Hf2V4AsP (C2/m)

Hf2V4AsP was built from HfV2P (Cmcm) by making a 2 + 2 superlattice of P and As (001) planes (on the ordered crystal's own axes).

The geometry is from r2SCAN (VASP, 500 eV cutoff) under symmetry constraints. Values from PBEsol (Quantum ESPRESSO) and the machine-learned potential PET-MAD-S 1.6 follow a separate relaxation.

Computing times, on virtual CPUs of a shared Intel Xeon server
Method | k-points | One run
r2SCAN (VASP) | 10×10×2 | not given
PBEsol (Quantum ESPRESSO) | 10×10×2 | 6.7 min on 16 CPUs
PET-MAD-S 1.6 | n/a | under 1 s on 1 CPU
PBEsol+DMFT (w2dynamics) | 10×10×2 | not given
One run is the wall time to compute the 16-atom cell from scratch, at fixed geometry with those k-points, plus any analysis of its bands, orbitals and charges, which differs between methods. DMFT's k-points and times are for primitive cells, which can have fewer atoms, and one run covers its bands and all the iterations of its loop.

The formation energy's elemental references include orthorhombic P. The density of states is a broadened average over interpolated bands, and can be 20% or more from the value at the Fermi level itself.

Monoclinic, C2/m (No. 12), with a = 9.615 Å, b = 3.378 Å, c = 15.087 Å, β = 90.0°
As 4i (0.245, 0, 0.1275)
P 4i (0.245, 0, 0.6224)
V 4i (0.653, 0, 0.2306), 4i (0.345, 0, 0.2815), 4i (0.651, 0, 0.0251), 4i (0.344, 0, 0.4741)
Hf 4i (0.037, 0, 0.8722), 4i (0.039, 0, 0.3776)

Property | Method and value
Formation energy (eV/atom) | r2SCAN gives −0.720, PBEsol gives −0.690, PET-MAD-S 1.6 gives −0.701
Volume per atom (Å³) | r2SCAN gives 15.32, PBEsol gives 15.02, PET-MAD-S 1.6 gives 15.28
Bulk modulus (GPa) | PET-MAD-S 1.6 gives 160
Density of states within 0.4 eV of E_F (states/eV per atom) | r2SCAN gives 0.54, PBEsol gives 0.61

It has no band gap in r2SCAN, and the states at the Fermi level are mainly V d. Dynamical mean-field theory (PBEsol+DMFT in w2dynamics; U = 4.9 eV and J = 0.64 eV on V d; a static U of 2 eV on As p and 2 eV on P p) describes the paramagnet at 600 K. Such results depend on U and J, and some true Mott insulators stay metals. The paramagnet is a Fermi liquid. It has a mass enhancement of 1.3 and no large unscreened d moment.

At 0 K, PET-MAD-S 1.6 finds no imaginary vibration in a supercell of 64 atoms.